Relaxed structures from a DFT study of interstitial N in MgAl2O4 (Fd-3m)

They can include metastable forms and reference structures, such as a clean host or a free molecule. Learned potentials proposed many of the starting structures, and made any amorphous part.

A periodic cell (Al52Mg26NO104, charge -1), relaxed in r2SCAN:
183
Lattice="12.1271 4.0424 0 4.0424 0 12.1271 0 -12.1271 4.0424" pbc="T T T"
Mg 9.1 1.01 1.012
O 1.914 -2.131 1.894
O 10.028 -2.046 1.938
O 4.153 0.118 1.892
O 12.241 0.119 1.901
Al 2.016 -4.037 2.019
Al 6.057 0.021 2.032
Al 12.125 2.016 2.008
O 3.911 -4.148 2.134
O 6.172 -1.87 2.15
Al 8.11 -1.939 2.07
O 10.212 2.129 2.131
O 7.969 -0.061 2.16
Mg 7.141 -5.097 2.916
Mg 3.067 -1.042 3.002
Mg 11.137 -0.965 3.064
O 6.172 -8.21 3.935
O 3.895 -5.952 3.949
O 12.034 -5.948 3.949
O 2.123 -4.141 3.93
O 6.158 -0.081 3.948
O 12.013 2.11 3.909
Al 8.085 -8.099 4.04
Al 10.116 -6.06 4.046
Al 4.06 -4.054 4.034
O 10.235 -4.14 3.965
Al 6.079 -2.022 4.045
O 7.976 -1.841 3.982
O 4.156 -10.216 4.132
O 10.001 -7.985 4.149
O 8.201 -6.185 4.148
Al 2.006 -6.047 4.051
O 5.985 -3.955 4.126
Al 12.132 -4.036 4.051
O 4.173 -2.149 4.147
Al 8.068 0.039 4.074
O 1.92 0.06 4.067
Al 10.107 2.034 4.052
O 1.908 -7.959 4.153
O 12.234 -2.116 4.166
O 9.991 0.136 4.174
O 8.194 1.937 4.17
Mg 1.014 -11.128 5.045
Mg 5.062 -7.059 5.028
Mg 9.083 -3.022 5.045
Mg 5.022 1.035 5.059
Mg 13.135 1.017 5.052
O 5.961 -10.205 5.935
O 4.173 -3.954 5.942
O 5.973 -2.153 5.949
Al 4.063 -10.085 6.026
O 8.196 -7.987 5.95
O 1.904 -6.159 5.959
O 10 -6.184 5.951
Al 6.084 -4.062 6.04
O 12.243 -3.923 5.957
Al 2.048 -0.018 6.024
O 8.194 0.138 5.977
O 10.003 1.936 5.97
O 2.148 -9.988 6.123
O 12.012 -8.207 6.15
Al 2.03 -8.067 6.054
Al 10.104 -8.092 6.058
Al 8.091 -6.077 6.057
Al 4.063 -2.044 6.061
Al 12.123 -2.017 6.071
Al 10.104 0.017 6.076
O 3.938 -8.172 6.152
O 6.185 -5.971 6.177
O 7.993 -4.168 6.175
O 2.156 -1.936 6.156
O 10.21 -1.907 6.177
O 3.958 -0.147 6.164
O 12.014 -0.105 6.176
Mg 7.066 -9.091 7.079
Mg 3.044 -5.057 7.071
Mg 11.114 -5.047 7.054
Mg 7.073 -1.011 7.069
O 3.972 -9.992 7.901
O 2.131 -8.197 7.945
Al 2.069 -10.143 7.993
O 10.223 -8.19 7.969
Al 12.149 -8.111 8.047
O 7.989 -5.972 7.982
O 6.186 -4.173 7.967
O 3.964 -1.951 7.964
O 12.017 -1.913 7.978
O 10.214 -0.108 7.977
O 14.304 3.857 7.981
Al 4.032 -8.092 8.087
O 12.257 -6.182 8.13
Al 6.066 -6.076 8.091
Al 8.095 -4.057 8.084
Al 10.105 -2.024 8.084
Al 4.043 -0.022 8.081
Al 12.127 0.002 8.084
Al 14.167 2.002 8.075
O 5.942 -7.98 8.206
O 4.148 -6.182 8.2
O 10.009 -3.944 8.205
O 8.194 -2.141 8.186
O 5.949 0.107 8.191
O 14.041 0.1 8.189
O 12.242 1.908 8.186
Mg 9.128 -7.068 9.127
Mg 5.071 -3.057 9.091
Mg 13.142 -3.042 9.099
Mg 9.088 1.018 9.087
O 14.196 -6.233 9.788
O 12.272 -8.014 9.915
O 4.106 -8.001 10.015
O 5.939 -6.183 10.003
Al 12.21 -6.062 9.993
O 8.195 -3.946 9.982
O 9.993 -2.121 9.98
O 4.153 0.101 9.999
O 12.236 0.105 9.991
O 14.044 1.896 9.993
Al 8.083 -10.084 10.121
Al 6.032 -8.091 10.118
Al 4.026 -6.085 10.114
Al 10.124 -4.037 10.134
Al 8.089 -2.028 10.1
Al 6.06 -0.003 10.098
Al 14.151 -0.005 10.102
Al 12.126 2.01 10.103
O 6.165 -9.992 10.217
O 7.965 -8.182 10.225
O 3.935 -4.16 10.207
O 6.177 -1.918 10.207
O 14.248 -1.906 10.223
O 7.972 -0.112 10.204
O 10.211 2.12 10.214
O 10.299 -5.973 10.266
O 12.027 -4.146 10.253
Mg 11.142 -9.051 11.12
Mg 7.071 -5.055 11.112
Mg 11.109 -1.009 11.113
Mg 15.16 3.019 11.112
Mg 2.855 -9.159 11.166
O 12.894 -6.143 11.631
O 7.954 -9.996 12.021
O 6.156 -8.196 12.021
O 3.937 -5.937 12.016
O 10.122 -4.055 11.999
O 7.968 -1.901 12.011
O 6.173 -0.11 12.004
O 14.265 -0.092 12.01
O 12.018 2.11 12.021
Al 6.037 -10.104 12.122
Al 8.07 -8.089 12.138
Al 4.048 -4.042 12.115
Al 6.065 -2.021 12.116
Al 8.087 0.003 12.114
Al 10.114 2.014 12.114
O 4.128 -10.223 12.235
O 8.169 -6.178 12.241
Al 10.069 -6.04 12.184
Al 12.085 -3.97 12.235
O 5.956 -3.93 12.228
O 4.157 -2.134 12.226
Al 14.15 -1.992 12.154
O 9.996 0.11 12.235
O 9.971 -7.986 12.255
O 14.036 -3.847 12.304
O 12.232 -2.07 12.274
N 11.851 -5.778 12.649
Mg 5.033 -7.074 13.133
Mg 13.209 -7.143 13.226
Mg 9.069 -2.989 13.175
O 5.94 -10.22 14.035
O 8.156 -7.998 14.039
O 9.873 -6.187 14.125
Al 4.036 -10.099 14.152
Al 10.093 -8.082 14.152
Al 8.04 -6.078 14.166
Al 14.145 -3.994 14.183
O 12.266 -3.751 14.189
O 3.938 -8.178 14.279
O 12.018 -8.244 14.281
O 6.149 -5.948 14.259
O 14.292 -5.936 14.298
Mg 7.049 -9.102 15.165

A periodic cell (Al52Mg26NO104, charge +1, atomic moments summing to 1.5 μB), relaxed in r2SCAN:
183
Lattice="12.1271 4.0424 0 4.0424 0 12.1271 0 -12.1271 4.0424" pbc="T T T"
Mg 9.094 1.012 0.996
O 1.903 -2.115 1.892
O 9.987 -2.12 1.887
O 4.241 0.071 1.916
O 12.224 0.124 1.881
Al 2.018 -4.019 1.997
Al 8.09 -2.028 2.013
Al 6.119 -0.038 2.002
Al 12.112 2.012 2.024
O 3.927 -4.139 2.118
O 6.191 -1.925 2.121
O 7.996 -0.118 2.124
O 10.201 2.135 2.128
Mg 7.061 -5.045 3.017
Mg 3.027 -0.997 3.021
Mg 11.086 -0.98 3.003
O 11.936 -5.897 3.849
O 6.163 -8.201 3.932
O 3.911 -5.937 3.927
O 2.121 -4.117 3.909
O 10.181 -4.118 3.901
O 7.974 -1.909 3.926
O 6.186 -0.11 3.92
O 12.006 2.131 3.934
Al 8.082 -8.082 4.026
Al 1.994 -6.003 3.997
Al 10.062 -6.026 4.005
Al 4.038 -4.024 4.027
Al 12.083 -3.983 3.997
Al 6.066 -2.02 4.036
Al 8.087 -0.001 4.043
Al 10.095 2.026 4.045
O 10.031 -7.96 4.139
O 1.884 -7.889 4.11
O 8.182 -6.174 4.134
O 5.947 -3.927 4.142
O 4.152 -2.115 4.147
O 12.213 -2.076 4.126
O 4.164 -10.224 4.187
O 1.921 0.068 4.241
O 9.986 0.122 4.153
O 8.19 1.916 4.155
Mg 0.644 -11.415 4.679
Mg 5.018 -7.087 5.038
Mg 9.077 -3.023 5.054
Mg 5.074 0.972 5.077
Mg 13.129 1.02 5.053
O 1.535 -9.821 5.604
O 6.038 -10.22 5.948
O 8.2 -7.969 5.932
O 9.997 -6.162 5.934
O 1.893 -6.098 5.937
O 4.148 -3.922 5.94
O 12.19 -3.845 5.925
O 5.952 -2.127 5.95
Al 1.967 -7.915 6.013
Al 8.076 -6.061 6.048
Al 6.054 -4.044 6.048
Al 12.076 -1.965 6.037
O 8.177 0.122 5.954
O 9.977 1.922 5.955
Al 4.235 -10.152 6.088
O 3.846 -8.283 6.129
Al 10.089 -8.078 6.069
Al 4.044 -2.02 6.064
Al 10.082 0.018 6.066
Al 14.133 4.003 6.123
O 12 -8.207 6.193
O 6.152 -5.968 6.153
O 7.96 -4.161 6.161
O 2.128 -1.93 6.195
O 10.185 -1.887 6.164
O 3.925 -0.115 6.197
O 11.993 -0.084 6.169
N 2.257 -10.584 6.294
Mg 7.113 -9.075 7.082
Mg 11.142 -5.055 7.057
Mg 3.032 -5.012 7.07
Mg 7.072 -1.012 7.073
O 2.086 -8.286 7.89
O 3.95 -10.013 7.992
O 10.208 -8.187 7.976
O 7.958 -5.968 7.956
O 6.157 -4.168 7.957
O 3.929 -1.917 7.987
O 12.007 -1.907 7.955
O 10.199 -0.108 7.973
Al 4.026 -8.1 8.068
Al 12.122 -8.096 8.106
Al 6.048 -6.072 8.06
Al 8.077 -4.053 8.07
Al 10.094 -2.024 8.07
Al 4.042 -0.012 8.1
Al 12.105 0.003 8.079
Al 14.137 2.002 8.087
O 5.925 -7.987 8.162
O 4.115 -6.203 8.155
O 12.273 -6.186 8.206
O 9.993 -3.944 8.174
O 8.186 -2.142 8.183
O 5.95 0.112 8.198
O 14.018 0.104 8.187
O 12.22 1.912 8.187
Al 2.048 -10.154 8.279
Mg 9.079 -7.072 9.092
Mg 13.123 -3.051 9.06
Mg 5.061 -3.037 9.087
Mg 9.088 1.02 9.084
O 4.117 -7.984 9.966
O 12.222 -7.976 10.021
O 5.925 -6.183 9.967
O 8.183 -3.944 9.977
O 9.99 -2.143 9.977
O 4.154 0.12 10.038
O 12.218 0.106 9.982
O 14.01 1.888 9.976
Al 8.07 -10.097 10.105
Al 6.043 -8.089 10.092
O 14.035 -6.185 10.083
Al 4.021 -6.065 10.085
Al 12.094 -6.073 10.129
Al 10.094 -4.049 10.088
Al 8.087 -2.029 10.091
Al 6.084 0.004 10.086
Al 14.125 -0.015 10.087
Al 12.11 2.018 10.086
O 6.158 -9.992 10.214
O 7.951 -8.187 10.206
O 10.2 -5.958 10.207
O 3.917 -4.153 10.189
O 12.012 -4.164 10.198
O 6.179 -1.91 10.199
O 14.241 -1.922 10.186
O 7.986 -0.108 10.209
O 10.204 2.138 10.207
Mg 11.09 -9.096 11.125
Mg 7.056 -5.061 11.094
Mg 11.11 -1.024 11.091
Mg 15.105 2.993 11.059
Mg 3.042 -9.078 11.153
O 7.96 -9.985 12.016
O 6.148 -8.189 12.005
O 14.255 -8.213 12.049
O 11.99 -5.95 12.017
O 3.918 -5.95 11.989
O 10.202 -4.151 11.998
O 7.985 -1.915 12.003
O 6.202 -0.123 11.997
O 14.25 -0.106 11.993
O 12.029 2.139 11.997
Al 6.059 -10.099 12.129
Al 8.063 -8.077 12.125
Al 10.083 -6.058 12.124
Al 4.03 -4.035 12.1
Al 12.109 -4.036 12.112
Al 6.077 -2.03 12.105
Al 14.133 -2.017 12.106
Al 8.111 -0.012 12.119
Al 10.131 2.016 12.1
O 4.149 -10.226 12.238
O 9.972 -7.969 12.237
O 8.174 -6.169 12.23
O 5.939 -3.922 12.21
O 14.019 -3.919 12.217
O 4.147 -2.088 12.221
O 12.227 -2.129 12.22
O 10.022 0.115 12.219
Mg 13.11 -7.071 13.123
Mg 5.046 -7.048 13.12
Mg 9.1 -3.031 13.129
O 5.945 -10.206 14.044
O 8.172 -7.97 14.043
O 9.977 -6.169 14.035
O 12.221 -3.928 14.02
Al 4.014 -10.071 14.11
Al 10.087 -8.077 14.144
Al 8.07 -6.053 14.141
Al 14.123 -4.026 14.119
O 3.907 -8.16 14.219
O 6.16 -5.919 14.23
O 14.221 -5.93 14.213
O 12.006 -8.193 14.252
Mg 7.06 -9.092 15.186

A periodic cell (Al52Mg26NO104, charge +3), relaxed in r2SCAN:
183
Lattice="12.1271 4.0424 0 4.0424 0 12.1271 0 -12.1271 4.0424" pbc="T T T"
N 10.691 3.454 0.347
Mg 9.092 1.019 1.036
O 1.823 -2.074 1.843
O 12.177 0.202 1.84
O 10.01 -2.102 1.888
O 4.144 0.095 1.899
Al 1.997 -4.018 2.027
Al 8.082 -2.002 2.022
Al 6.061 0.005 2.026
O 3.882 -4.101 2.097
O 6.177 -1.898 2.127
O 7.972 -0.094 2.137
Al 12.112 2.036 2.246
O 10.218 2.093 2.276
Mg 7.088 -5.057 3.008
Mg 3.026 -0.997 3.046
Mg 11.094 -0.985 3.044
O 6.092 -8.193 3.925
O 11.989 -5.965 3.936
O 3.892 -5.917 3.903
O 2.094 -4.106 3.909
O 10.216 -4.085 3.926
O 7.967 -1.9 3.927
O 6.161 -0.108 3.934
Al 7.898 -8.088 3.996
Al 1.996 -6.038 4.037
Al 10.111 -5.889 4
Al 4.028 -4.023 4.029
Al 12.143 -4.01 4.037
Al 6.063 -2.014 4.033
O 4.131 -10.223 4.14
O 1.904 -7.954 4.142
O 8.264 -6.245 4.096
O 5.951 -3.942 4.123
O 12.229 -2.106 4.143
Al 8.069 0.006 4.055
O 12.026 2.122 4.058
O 4.149 -2.133 4.155
O 1.929 0.102 4.199
O 9.987 0.103 4.192
O 8.185 1.92 4.178
Al 10.082 1.994 4.156
Mg 4.979 -7.054 5.034
Mg 1.006 -11.119 5.083
Mg 9.086 -2.984 5.051
Mg 5.05 1.012 5.054
Mg 13.154 0.984 5.141
O 5.944 -10.213 5.939
O 8.297 -8.043 5.851
O 10.059 -6.282 5.856
O 1.898 -6.167 5.941
O 12.226 -3.934 5.939
Al 8.114 -6.101 6.023
Al 6.091 -4.082 6.003
O 4.162 -3.946 5.955
O 5.959 -2.164 5.961
O 8.178 0.108 5.961
O 9.969 1.898 6.01
Al 4.028 -10.11 6.062
Al 2.01 -8.083 6.064
O 6.218 -6.014 6.106
O 8.027 -4.212 6.113
Al 4.063 -2.039 6.074
Al 12.116 -2.021 6.069
Al 10.082 -0.017 6.097
O 2.119 -9.998 6.181
O 3.917 -8.197 6.164
O 2.172 -1.926 6.211
O 10.207 -1.921 6.188
O 3.964 -0.14 6.203
O 11.994 -0.122 6.197
O 12.056 -8.199 6.319
Al 10.135 -8.117 6.286
Mg 7.088 -9.111 7.054
Mg 3.014 -5.062 7.062
Mg 11.135 -5.081 7.062
Mg 7.069 -1.01 7.064
O 8.024 -6.016 7.914
O 6.25 -4.241 7.884
O 3.931 -10.002 7.967
O 2.133 -8.189 7.975
Al 6.091 -6.114 8.036
Al 8.126 -4.086 8.043
O 12.009 -1.929 7.981
O 10.189 -0.139 7.998
Al 2.026 -10.101 8.1
O 10.221 -8.197 8.094
Al 4.042 -8.098 8.062
Al 10.111 -2.046 8.076
O 3.948 -1.926 8.131
Al 12.095 -0.022 8.09
Al 4.07 0.059 8.057
Al 14.087 2.002 8.059
Al 12.158 -8.069 8.202
O 5.964 -7.981 8.171
O 4.168 -6.154 8.175
O 12.24 -6.174 8.232
O 9.998 -3.966 8.184
O 8.165 -2.164 8.186
O 5.974 0.126 8.19
O 14.016 0.092 8.183
O 12.201 1.899 8.186
Mg 5.209 -3.192 8.989
Mg 13.137 -3.035 9.095
Mg 9.073 1.006 9.088
Mg 9.081 -7.056 9.164
O 4.154 -7.972 9.964
O 14.057 -6.173 10.013
O 5.944 -6.144 9.97
O 8.162 -3.939 9.979
O 9.993 -2.156 9.979
O 12.205 0.096 10.001
O 4.194 0.163 9.964
O 13.98 1.871 9.963
Al 2.046 -12.119 10.139
Al 8.058 -10.109 10.129
Al 6.061 -8.091 10.093
O 12.26 -7.97 10.062
Al 4.044 -6.104 10.058
Al 12.145 -6.05 10.144
Al 10.117 -4.058 10.106
Al 8.127 -2.037 10.066
Al 14.088 -0.011 10.088
Al 6.075 0.056 10.095
Al 12.095 2.015 10.092
O 6.159 -9.992 10.218
O 7.955 -8.189 10.223
O 10.225 -5.946 10.236
O 12.027 -4.148 10.228
O 14.286 -1.885 10.199
Mg 3.649 -1.629 10.231
O 7.949 -0.152 10.208
O 10.187 2.131 10.22
O 3.923 -3.981 10.27
O 5.987 -1.908 10.278
Mg 3.039 -9.076 11.107
Mg 11.088 -9.083 11.138
Mg 7.048 -5.038 11.126
Mg 11.093 -1.029 11.111
O 7.961 -9.981 12.031
O 6.159 -8.18 12
O 14.282 -8.206 12.038
O 3.94 -6.013 11.98
O 12.02 -5.948 12.046
O 10.218 -4.148 12.015
O 8.033 -1.929 11.985
O 6.171 -0.132 12.031
O 14.272 -0.106 12.024
O 12.018 2.161 12.014
Al 6.068 -10.084 12.122
Al 8.058 -8.066 12.12
Al 10.102 -6.051 12.136
Al 4.009 -4.24 12.142
Al 12.123 -4.043 12.133
Al 6.257 -1.995 12.144
Al 14.108 -2.037 12.11
Al 8.105 0.024 12.125
Al 10.073 2.004 12.12
O 4.159 -10.185 12.229
O 9.962 -7.956 12.236
O 8.172 -6.143 12.235
O 14.04 -3.917 12.222
O 5.841 -3.826 12.202
O 12.231 -2.123 12.23
O 9.992 0.111 12.225
O 15.632 2.548 12.24
Mg 5.061 -7.11 13.146
Mg 13.148 -7.085 13.15
Mg 9.142 -3.039 13.151
O 5.961 -10.188 14.044
O 8.155 -7.944 14.028
O 9.968 -6.159 14.045
O 12.247 -3.91 14.041
Al 4.045 -10.089 14.142
Al 10.045 -8.082 14.118
Al 8.058 -6.035 14.13
Al 14.155 -3.998 14.118
O 11.96 -8.188 14.249
O 6.122 -5.899 14.224
O 3.93 -8.187 14.268
O 14.252 -5.907 14.252
Mg 7.071 -9.074 15.164
O 14.209 -8.136 15.534

A periodic cell (Al52Mg26NO104, charge -2, atomic moments summing to 0.8 μB), relaxed in r2SCAN:
183
Lattice="12.1271 4.0424 0 4.0424 0 12.1271 0 -12.1271 4.0424" pbc="T T T"
Mg 9.074 1.013 1.019
O 9.965 -2.118 1.928
O 4.131 0.115 1.91
O 1.892 -2.158 1.964
Al 8.062 -2.004 2.036
Al 6.047 0.007 2.032
O 12.153 0.119 2.015
Al 12.104 2.005 2.036
Al 1.964 -4.093 2.137
O 10.192 2.141 2.135
O 3.919 -4.153 2.178
O 6.161 -1.902 2.156
O 7.958 -0.094 2.156
Mg 7.073 -5.05 3.043
Mg 3.037 -1.017 3.044
Mg 11.071 -1.035 3.088
O 6.161 -8.197 3.925
O 12.013 -5.944 3.935
O 7.969 -1.899 3.947
O 6.154 -0.095 3.949
O 11.992 2.149 3.942
Al 8.083 -8.096 4.029
Al 10.105 -6.065 4.036
O 3.944 -5.955 3.961
O 2.124 -4.171 3.996
O 10.207 -4.141 3.953
O 10.001 -7.989 4.132
O 8.192 -6.193 4.136
Al 2.038 -6.089 4.09
Al 4.05 -4.046 4.067
Al 12.126 -4.037 4.052
Al 6.054 -2.012 4.069
Al 8.063 0.012 4.079
O 1.89 0.099 4.138
Al 10.086 2.036 4.051
O 4.131 -10.224 4.155
O 1.918 -7.987 4.184
O 5.957 -3.93 4.157
O 4.143 -2.139 4.164
O 12.245 -2.131 4.177
O 9.975 0.127 4.169
O 8.186 1.928 4.161
Mg 1.036 -11.168 4.987
Mg 5.05 -7.088 5.063
Mg 9.089 -3.013 5.076
Mg 5.075 1.013 5.143
Mg 13.106 1.02 5.053
O 8.186 -7.992 5.931
O 9.993 -6.195 5.931
O 5.942 -10.206 5.957
Al 10.101 -8.092 6.048
O 1.918 -6.183 5.981
Al 8.074 -6.083 6.038
O 4.15 -3.936 5.957
O 12.248 -3.933 5.955
O 5.949 -2.141 5.951
O 8.187 0.118 5.975
O 9.987 1.931 5.958
Al 4.034 -10.119 6.071
Al 2.017 -8.103 6.075
O 6.169 -5.958 6.149
O 7.991 -4.19 6.132
Al 6.071 -4.036 6.07
Al 4.028 -2.019 6.082
Al 12.132 -2.012 6.07
O 3.851 -0.12 6.116
Al 10.084 0.007 6.077
Al 14.125 4.03 6.055
O 2.12 -10.023 6.166
O 3.924 -8.209 6.177
O 12.015 -8.199 6.154
O 2.089 -1.92 6.168
O 10.248 -1.9 6.15
O 12.009 -0.096 6.176
Mg 11.155 -5.101 7.026
Mg 7.061 -9.084 7.085
Mg 3.02 -5.023 7.086
Mg 7.035 -1.05 7.179
O 7.987 -5.984 7.921
O 6.197 -4.164 7.943
N 5.878 0.332 7.937
O 3.939 -10.005 7.99
O 2.126 -8.213 7.975
O 10.207 -8.175 7.964
Al 8.162 -4.088 8.037
O 3.868 -1.932 7.961
O 12.032 -1.896 7.968
O 10.216 -0.103 7.973
Al 4.042 0.037 8.047
Al 2.027 -10.126 8.085
Al 4.043 -8.079 8.086
Al 12.117 -8.079 8.075
Al 6.059 -6.03 8.069
O 10.107 -3.969 8.14
O 8.319 -2.226 8.08
Al 10.136 -2.047 8.076
Al 12.113 0.013 8.088
Al 14.139 2.031 8.085
O 5.946 -7.928 8.169
O 4.132 -6.162 8.179
O 12.245 -6.183 8.19
O 14.008 0.117 8.201
O 12.22 1.926 8.2
Mg 9.112 -7.023 9.095
Mg 5.114 -2.985 9.12
Mg 13.132 -3.031 9.08
O 6.25 -1.396 9.108
Mg 9.067 1.026 9.066
O 8.347 -4.067 9.887
O 12.229 -7.975 9.992
O 4.14 -7.936 9.98
O 14.032 -6.173 9.989
O 5.941 -6.121 9.981
O 10.005 -2.151 9.966
Al 7.925 -2.095 9.998
Al 6.073 0.145 9.961
O 12.218 0.118 10.003
O 4.116 0.178 9.977
O 14.021 1.925 10.008
Al 8.067 -10.076 10.124
Al 6.077 -8.001 10.083
Al 12.14 -6.064 10.114
Al 4.024 -6.032 10.096
Al 10.149 -4.041 10.07
Al 14.137 0.011 10.113
Al 12.112 2.024 10.104
O 6.18 -9.856 10.155
O 7.992 -8.129 10.203
O 10.27 -5.963 10.22
O 12.047 -4.151 10.225
O 3.891 -4.15 10.221
O 14.224 -1.907 10.213
O 8.013 -0.091 10.236
O 10.198 2.144 10.205
O 6.357 -2.918 10.621
Mg 11.1 -9.074 11.123
Mg 2.987 -9.032 11.089
Mg 6.996 -4.835 11.069
Mg 11.07 -1.016 11.102
Mg 15.206 3.023 11.107
O 6.132 -0.221 11.896
O 7.997 -9.895 12.01
O 14.235 -8.182 12.006
O 6.172 -8.107 12.003
O 3.872 -5.975 12.021
O 12.028 -5.94 12.034
O 10.232 -4.139 12.018
O 14.229 -0.112 12.032
O 12.002 2.131 12.012
Al 6.036 -9.982 12.097
Al 8.084 -8.007 12.105
Al 10.098 -6.029 12.122
Al 12.117 -4.031 12.14
Al 14.112 -2.012 12.128
O 8.016 -1.897 12.088
Al 8.081 -0.041 12.095
Al 10.088 2.017 12.12
O 9.999 -7.929 12.235
O 8.179 -6.099 12.227
Al 4.023 -4.079 12.174
Al 6.101 -2.157 12.202
O 12.208 -2.113 12.25
O 4.072 -10.077 12.253
O 14.007 -3.909 12.253
O 4.154 -2.183 12.263
O 10.002 0.124 12.254
O 5.851 -4.166 12.499
Mg 13.146 -7.064 13.146
Mg 5.048 -7.022 13.148
Mg 9.103 -3.05 13.164
O 8.196 -7.939 14.031
O 9.993 -6.151 14.043
Al 4.016 -10.059 14.127
O 5.93 -10.111 14.054
Al 10.096 -8.066 14.14
Al 8.073 -6.04 14.147
O 12.22 -3.913 14.057
Al 14.132 -4.019 14.165
O 12.006 -8.189 14.253
O 3.913 -8.145 14.282
O 14.232 -5.92 14.274
O 6.169 -6.005 14.357
Mg 7.095 -9.056 15.165

A periodic cell (Al52Mg26NO104, atomic moments summing to 0.8 μB), relaxed in r2SCAN:
183
Lattice="12.1271 4.0424 0 4.0424 0 12.1271 0 -12.1271 4.0424" pbc="T T T"
Mg 9.095 1.012 1.007
O 1.909 -2.132 1.899
O 10.01 -2.088 1.915
O 4.15 0.113 1.896
O 12.231 0.112 1.901
Al 2.009 -4.037 2.023
Al 8.098 -1.959 2.049
Al 6.057 0.015 2.025
Al 12.121 2.014 2.009
O 3.909 -4.153 2.132
O 6.176 -1.886 2.134
O 7.972 -0.078 2.146
O 10.209 2.131 2.126
Mg 7.104 -5.089 2.956
Mg 3.052 -1.032 3.01
Mg 11.121 -0.986 3.046
O 6.163 -8.205 3.933
O 12.029 -5.943 3.941
O 2.119 -4.143 3.932
O 10.217 -4.139 3.94
O 7.979 -1.878 3.949
O 6.168 -0.099 3.936
O 12.011 2.117 3.913
Al 8.076 -8.099 4.042
Al 10.113 -6.056 4.045
O 3.892 -5.954 3.952
Al 4.048 -4.051 4.036
Al 12.125 -4.033 4.043
Al 6.073 -2.026 4.038
Al 10.103 2.029 4.045
O 4.149 -10.217 4.137
O 1.901 -7.961 4.149
O 9.996 -7.98 4.132
O 8.197 -6.182 4.14
Al 1.998 -6.049 4.054
O 5.976 -3.95 4.129
O 4.168 -2.145 4.141
Al 8.074 0.023 4.059
O 1.917 0.083 4.091
O 12.224 -2.12 4.16
O 9.99 0.124 4.163
O 8.192 1.927 4.161
Mg 1.012 -11.124 5.043
Mg 5.053 -7.062 5.037
Mg 9.087 -3.024 5.05
Mg 5.042 1.023 5.045
Mg 13.128 1.013 5.05
O 5.955 -10.21 5.94
O 8.194 -7.984 5.945
O 9.995 -6.183 5.942
O 4.168 -3.947 5.942
O 12.234 -3.924 5.95
O 5.971 -2.147 5.944
Al 4.053 -10.093 6.036
O 1.897 -6.164 5.958
Al 6.079 -4.056 6.045
Al 2.045 -0.017 6.021
O 8.193 0.123 5.965
O 9.998 1.928 5.962
O 2.141 -9.99 6.136
O 12.011 -8.205 6.149
Al 2.022 -8.072 6.052
Al 10.102 -8.092 6.052
Al 8.087 -6.074 6.054
Al 4.059 -2.038 6.052
Al 12.119 -2.018 6.068
Al 10.101 0.01 6.071
O 3.932 -8.18 6.156
O 6.184 -5.965 6.171
O 7.991 -4.165 6.174
O 2.148 -1.928 6.15
O 10.208 -1.912 6.179
O 3.951 -0.131 6.155
O 12.01 -0.109 6.175
Mg 11.106 -5.046 7.04
Mg 7.069 -9.094 7.072
Mg 3.037 -5.054 7.065
Mg 7.077 -1.018 7.071
O 3.957 -9.994 7.925
Al 2.06 -10.128 8.015
O 2.126 -8.198 7.951
O 10.22 -8.189 7.966
Al 12.14 -8.111 8.044
O 7.989 -5.968 7.979
O 6.186 -4.168 7.969
O 3.956 -1.94 7.956
O 12.013 -1.915 7.98
O 10.211 -0.111 7.979
O 14.299 3.874 7.96
Al 4.036 -8.087 8.074
O 12.242 -6.178 8.127
Al 6.066 -6.074 8.082
Al 8.092 -4.058 8.083
Al 10.106 -2.023 8.085
Al 4.052 -0.02 8.07
Al 12.124 0.004 8.078
Al 14.162 2.002 8.065
O 5.947 -7.978 8.195
O 4.148 -6.178 8.189
O 10.013 -3.95 8.21
O 8.198 -2.146 8.193
O 5.952 0.104 8.189
O 14.038 0.105 8.185
O 12.238 1.914 8.182
Mg 9.121 -7.07 9.12
Mg 5.063 -3.049 9.084
Mg 13.141 -3.041 9.095
Mg 9.083 1.014 9.086
O 14.125 -6.197 9.85
O 12.258 -7.996 9.93
O 4.125 -7.987 9.996
O 5.94 -6.181 9.991
Al 12.18 -6.073 9.965
O 8.204 -3.951 9.995
O 10 -2.134 9.991
O 4.142 0.104 9.991
O 12.237 0.113 9.984
O 14.04 1.913 9.985
Al 8.081 -10.094 10.111
Al 6.044 -8.09 10.104
Al 4.031 -6.073 10.098
Al 10.114 -4.039 10.118
Al 8.085 -2.028 10.103
Al 6.059 -0.007 10.097
Al 14.15 0.003 10.095
Al 12.117 2.01 10.1
O 6.167 -9.994 10.211
O 7.968 -8.184 10.222
O 3.933 -4.156 10.205
O 6.174 -1.922 10.207
O 14.248 -1.906 10.214
O 7.972 -0.117 10.206
O 10.202 2.123 10.21
O 10.288 -5.969 10.282
O 12.033 -4.168 10.268
Mg 2.958 -9.12 11.124
Mg 11.124 -9.06 11.118
Mg 7.045 -5.046 11.102
Mg 11.1 -0.983 11.1
Mg 15.17 3.011 11.12
O 12.728 -6.19 11.716
O 7.958 -9.998 12.014
O 6.152 -8.2 12.012
O 3.931 -5.947 12.008
O 10.181 -4.087 12.015
O 7.969 -1.909 12.011
O 6.169 -0.113 12.004
O 14.263 -0.094 12.006
O 12.009 2.113 12.017
Al 6.045 -10.109 12.117
Al 8.056 -8.096 12.134
Al 4.044 -4.043 12.116
Al 6.062 -2.023 12.12
Al 14.157 -1.992 12.133
Al 8.081 0.001 12.118
Al 10.103 2.017 12.117
O 4.135 -10.222 12.23
O 8.136 -6.17 12.239
Al 9.982 -6.026 12.178
O 5.948 -3.932 12.233
Al 12.089 -3.901 12.172
O 4.156 -2.138 12.231
O 12.233 -2.057 12.245
O 9.989 0.112 12.233
O 9.967 -7.962 12.25
O 14.012 -3.886 12.254
N 11.809 -5.936 12.702
Mg 5.042 -7.071 13.129
Mg 9.068 -3.002 13.169
Mg 13.298 -7.215 13.297
O 5.944 -10.223 14.032
O 8.148 -7.996 14.033
Al 4.05 -10.096 14.15
O 9.862 -6.18 14.114
O 12.236 -3.821 14.08
Al 10.078 -8.085 14.155
Al 8.023 -6.08 14.178
Al 14.15 -4.011 14.158
O 3.934 -8.178 14.261
O 12.004 -8.241 14.277
O 6.142 -5.949 14.264
O 14.296 -5.927 14.286
Mg 7.048 -9.103 15.166
